Orthorhombic Zr4CoNi from first principles

This crystal was built from Ta2Ni (I4/mcm) by making a 1 + 1 superlattice of Ni and Co (110) planes, then replacing Ta by Zr.

VASP relaxed the cell in r2SCAN, with PBE PAW potentials (Co, Ni, Zr_sv), a 450 eV cutoff, Gaussian smearing of 0.1 eV. That geometry also served for SOGGA11 (VASP). A copy was also relaxed with PBEsol (VASP) and the machine-learned potential MACE-MPA-0.

Computing times, on virtual CPUs of a shared AMD EPYC server
Method | k-points | One run
r2SCAN (VASP) | 7×7×4 | not given
r2SCAN (GPAW) | 7×7×4 | 9.8 min on 8 CPUs
PBEsol (VASP) | 7×7×4 | not given
SOGGA11 (VASP) | 7×7×4 | not given
MACE-MPA-0 | n/a | under 1 s on 1 CPU
One run is the wall time to compute the 12-atom cell from scratch, at fixed geometry with those k-points, plus any analysis of its bands, orbitals and charges, which differs between methods.

The properties listed below are for a state with no moment on Co or Ni. SOGGA11 is a GGA of the Minnesota family, which keeps the gradient expansion to second order and was otherwise fitted to molecules. The density of states is a broadened average over interpolated bands, and can be 20% or more from the value at the Fermi level itself.

Property | Method and value
Formation energy (eV/atom) | r2SCAN gives −0.248, PBEsol gives −0.319, MACE-MPA-0 gives −0.294
Volume per atom (Å³) | r2SCAN gives 18.26, PBEsol gives 17.63, MACE-MPA-0 gives 18.59
Bulk modulus (GPa) | MACE-MPA-0 gives 122
Density of states within 0.4 eV of E_F (states/eV per atom) | r2SCAN gives 1.10, PBEsol gives 1.16, SOGGA11 gives 1.20

It has no band gap in r2SCAN.

A sample of this composition has been made, with a cell that fits I4/mcm (Watanabe et al., 2022).

At 0 K, MACE-MPA-0 finds no imaginary vibration in a supercell of 48 atoms.

The crystal is orthorhombic (Cmme). Its primitive cell in extended XYZ format, in Å:
12
Lattice="5.3902 0 0 -2.6951 4.5129 0 0 0 9.008" pbc="T T T"
Co 1.348 0 0
Co 4.043 0 0
Ni 4.043 0 4.504
Ni 1.348 0 4.504
Zr 2.695 2.256 3.763
Zr 0 2.256 8.27
Zr 2.695 2.256 0.738
Zr 0 2.256 5.245
Zr 0 3.772 2.195
Zr 2.695 3.772 6.813
Zr 0 0.741 2.195
Zr 2.695 0.741 6.813